Relaxed structures: KNaTeBr4Cl2

In KNaTeBr4Cl2, every K atom was replaced by Rb, Cs or Tl. Each began in the structure of KNaTeBr4Cl2, and the atoms and the lattice relaxed within its symmetry.

KNaTeBr4Cl2 (C2), relaxed in HSE06 (our DFT code):
{"group": "C2", "cell": {"a": 7.227, "b": 12.672, "c": 7.072, "beta": 91.5}, "sites": [["Br", "4c", 0.125, 0.5101, 0.2722], ["Br", "4c", 0.1522, 0.8106, 0.2706], ["Cl", "4c", 0.1985, 0.1726, 0.304], ["K", "2a", 0, 0.0211, 0], ["Na", "2b", 0, 0.327, 0.5], ["Te", "2b", 0, 0.6653, 0.5]]}

KNaTeBr4Cl2 (C2), relaxed in HSE12 (our DFT code):
{"group": "C2", "cell": {"a": 7.213, "b": 12.647, "c": 7.065, "beta": 91.51}, "sites": [["Br", "4c", 0.1252, 0.5101, 0.2726], ["Br", "4c", 0.1519, 0.8107, 0.271], ["Cl", "4c", 0.1986, 0.1725, 0.3044], ["K", "2a", 0, 0.0212, 0], ["Na", "2b", 0, 0.3269, 0.5], ["Te", "2b", 0, 0.6653, 0.5]]}

KNaTeBr4Cl2 (C2), relaxed in LDA (CP2K) (doubtful: it relaxed to a cell whose proportions differ from the given one's by over 8%):
{"group": "C2", "cell": {"a": 7.237, "b": 12.038, "c": 6.434, "beta": 90.67}, "sites": [["Br", "4c", 0.127, 0.4986, 0.7514], ["Br", "4c", 0.1748, 0.1847, 0.7561], ["Cl", "4c", 0.2085, 0.8221, 0.7222], ["K", "2a", 0, 0.9771, 0], ["Na", "2b", 0, 0.6791, 0.5], ["Te", "2b", 0, 0.333, 0.5]]}

RbNaTeBr4Cl2 (C2), relaxed in PBEsol (our DFT code):
{"group": "C2", "cell": {"a": 7.133, "b": 12.655, "c": 7.249, "beta": 92.16}, "sites": [["Br", "4c", 0.1145, 0.5091, 0.2722], ["Br", "4c", 0.1508, 0.8095, 0.2739], ["Cl", "4c", 0.1905, 0.1739, 0.3122], ["Na", "2b", 0, 0.3295, 0.5], ["Rb", "2a", 0, 0.0207, 0], ["Te", "2b", 0, 0.6648, 0.5]]}

RbNaTeBr4Cl2 (C2), relaxed in r2SCAN (our DFT code):
{"group": "C2", "cell": {"a": 7.162, "b": 12.673, "c": 7.339, "beta": 92.11}, "sites": [["Br", "4c", 0.1166, 0.5082, 0.2748], ["Br", "4c", 0.151, 0.8101, 0.2753], ["Cl", "4c", 0.1906, 0.174, 0.3139], ["Na", "2b", 0, 0.3291, 0.5], ["Rb", "2a", 0, 0.0214, 0], ["Te", "2b", 0, 0.6648, 0.5]]}

RbNaTeBr4Cl2 (C2), relaxed in HSE12 (our DFT code):
{"group": "C2", "cell": {"a": 7.224, "b": 12.765, "c": 7.395, "beta": 92.07}, "sites": [["Br", "4c", 0.1172, 0.5107, 0.2799], ["Br", "4c", 0.1489, 0.8085, 0.2802], ["Cl", "4c", 0.1961, 0.1735, 0.3157], ["Na", "2b", 0, 0.3282, 0.5], ["Rb", "2a", 0, 0.0215, 0], ["Te", "2b", 0, 0.6649, 0.5]]}

RbNaTeBr4Cl2 (C2), relaxed in LDA (CP2K):
{"group": "C2", "cell": {"a": 7.0, "b": 12.526, "c": 6.863, "beta": 91.78}, "sites": [["Br", "4c", 0.1047, 0.5053, 0.2544], ["Br", "4c", 0.1612, 0.807, 0.2537], ["Cl", "4c", 0.1848, 0.179, 0.3026], ["Na", "2b", 0, 0.3321, 0.5], ["Rb", "2a", 0, 0.0203, 0], ["Te", "2b", 0, 0.6651, 0.5]]}

CsNaTeBr4Cl2 (C2), relaxed in PBEsol (our DFT code):
{"group": "C2", "cell": {"a": 7.099, "b": 12.764, "c": 7.697, "beta": 92.98}, "sites": [["Br", "4c", 0.1079, 0.5097, 0.2828], ["Br", "4c", 0.1455, 0.8081, 0.2864], ["Cl", "4c", 0.1853, 0.174, 0.3255], ["Cs", "2a", 0, 0.021, 0], ["Na", "2b", 0, 0.3312, 0.5], ["Te", "2b", 0, 0.6642, 0.5]]}

CsNaTeBr4Cl2 (C2), relaxed in r2SCAN (our DFT code):
{"group": "C2", "cell": {"a": 7.062, "b": 12.854, "c": 7.89, "beta": 93.94}, "sites": [["Br", "4c", 0.1057, 0.5093, 0.2859], ["Br", "4c", 0.1398, 0.8079, 0.29], ["Cl", "4c", 0.1784, 0.1739, 0.3306], ["Cs", "2a", 0, 0.0216, 0], ["Na", "2b", 0, 0.3326, 0.5], ["Te", "2b", 0, 0.6637, 0.5]]}

CsNaTeBr4Cl2 (C2), relaxed in HSE12 (our DFT code):
{"group": "C2", "cell": {"a": 7.219, "b": 12.883, "c": 7.84, "beta": 92.77}, "sites": [["Br", "4c", 0.1097, 0.5111, 0.2894], ["Br", "4c", 0.1444, 0.8066, 0.2919], ["Cl", "4c", 0.1925, 0.1741, 0.3286], ["Cs", "2a", 0, 0.0222, 0], ["Na", "2b", 0, 0.3297, 0.5], ["Te", "2b", 0, 0.6643, 0.5]]}

TlNaTeBr4Cl2 (C2), relaxed in PBEsol (our DFT code):
{"group": "C2", "cell": {"a": 7.181, "b": 12.423, "c": 6.859, "beta": 91.07}, "sites": [["Br", "4c", 0.1299, 0.509, 0.2644], ["Br", "4c", 0.154, 0.8155, 0.2634], ["Cl", "4c", 0.1987, 0.1721, 0.2956], ["Na", "2b", 0, 0.3261, 0.5], ["Te", "2b", 0, 0.6662, 0.5], ["Tl", "2a", 0, 0.0146, 0]]}

TlNaTeBr4Cl2 (C2), relaxed in r2SCAN (our DFT code):
{"group": "C2", "cell": {"a": 7.22, "b": 12.489, "c": 6.996, "beta": 90.96}, "sites": [["Br", "4c", 0.1279, 0.5081, 0.2677], ["Br", "4c", 0.1556, 0.8143, 0.266], ["Cl", "4c", 0.1988, 0.173, 0.3002], ["Na", "2b", 0, 0.3261, 0.5], ["Te", "2b", 0, 0.666, 0.5], ["Tl", "2a", 0, 0.0171, 0]]}

TlNaTeBr4Cl2 (C2), relaxed in HSE12 (our DFT code):
{"group": "C2", "cell": {"a": 7.245, "b": 12.626, "c": 7.124, "beta": 91.27}, "sites": [["Br", "4c", 0.127, 0.5111, 0.2744], ["Br", "4c", 0.1512, 0.8125, 0.2732], ["Cl", "4c", 0.2011, 0.1725, 0.3057], ["Na", "2b", 0, 0.3265, 0.5], ["Te", "2b", 0, 0.6659, 0.5], ["Tl", "2a", 0, 0.0152, 0]]}

TlNaTeBr4Cl2 (C2), relaxed in LDA (CP2K) (doubtful: it relaxed to a cell whose proportions differ from the given one's by over 8%):
{"group": "C2", "cell": {"a": 7.421, "b": 11.78, "c": 6.44, "beta": 92.0}, "sites": [["Br", "4c", 0.1284, 0.5, 0.7535], ["Br", "4c", 0.177, 0.1791, 0.7532], ["Cl", "4c", 0.2197, 0.8249, 0.7228], ["Na", "2b", 0, 0.6848, 0.5], ["Te", "2b", 0, 0.3318, 0.5], ["Tl", "2a", 0, 0.9754, 0]]}

TlNaTeBr4Cl2 (C2), held on the lattice of KNaTeBr4Cl2, relaxed in HSE06 (our DFT code):
{"group": "C2", "cell": {"a": 7.224, "b": 12.674, "c": 7.076, "beta": 91.53}, "sites": [["Br", "4c", 0.1262, 0.5111, 0.2727], ["Br", "4c", 0.1512, 0.8118, 0.2709], ["Cl", "4c", 0.199, 0.1731, 0.3036], ["Na", "2b", 0, 0.3272, 0.5], ["Te", "2b", 0, 0.6659, 0.5], ["Tl", "2a", 0, 0.015, 0]]}

TlNaTeBr4Cl2 (C2), held on the lattice of KNaTeBr4Cl2, relaxed in PBEsol (our DFT code):
{"group": "C2", "cell": {"a": 7.147, "b": 12.522, "c": 6.909, "beta": 91.44}, "sites": [["Br", "4c", 0.1297, 0.51, 0.2664], ["Br", "4c", 0.1517, 0.8147, 0.2649], ["Cl", "4c", 0.1959, 0.1719, 0.2973], ["Na", "2b", 0, 0.3271, 0.5], ["Te", "2b", 0, 0.666, 0.5], ["Tl", "2a", 0, 0.0138, 0]]}

TlNaTeBr4Cl2 (C2), held on the lattice of KNaTeBr4Cl2, relaxed in r2SCAN (our DFT code):
{"group": "C2", "cell": {"a": 7.192, "b": 12.514, "c": 6.956, "beta": 91.16}, "sites": [["Br", "4c", 0.1273, 0.5081, 0.2667], ["Br", "4c", 0.1554, 0.8137, 0.2643], ["Cl", "4c", 0.1973, 0.1735, 0.2989], ["Na", "2b", 0, 0.3267, 0.5], ["Te", "2b", 0, 0.666, 0.5], ["Tl", "2a", 0, 0.0168, 0]]}

TlNaTeBr4Cl2 (C2), held on the lattice of KNaTeBr4Cl2, relaxed in HSE12 (our DFT code):
{"group": "C2", "cell": {"a": 7.213, "b": 12.648, "c": 7.065, "beta": 91.51}, "sites": [["Br", "4c", 0.1262, 0.5111, 0.2728], ["Br", "4c", 0.1509, 0.8119, 0.2711], ["Cl", "4c", 0.1992, 0.1729, 0.3041], ["Na", "2b", 0, 0.3271, 0.5], ["Te", "2b", 0, 0.6659, 0.5], ["Tl", "2a", 0, 0.0151, 0]]}

TlNaTeBr4Cl2 (C2), held on the lattice of KNaTeBr4Cl2, relaxed in LDA (CP2K) (doubtful: it relaxed to a cell whose proportions differ from the given one's by over 8%):
{"group": "C2", "cell": {"a": 7.222, "b": 12.058, "c": 6.44, "beta": 90.6}, "sites": [["Br", "4c", 0.1257, 0.4978, 0.7513], ["Br", "4c", 0.173, 0.184, 0.7563], ["Cl", "4c", 0.208, 0.8226, 0.7229], ["Na", "2b", 0, 0.679, 0.5], ["Te", "2b", 0, 0.3323, 0.5], ["Tl", "2a", 0, 0.9799, 0]]}
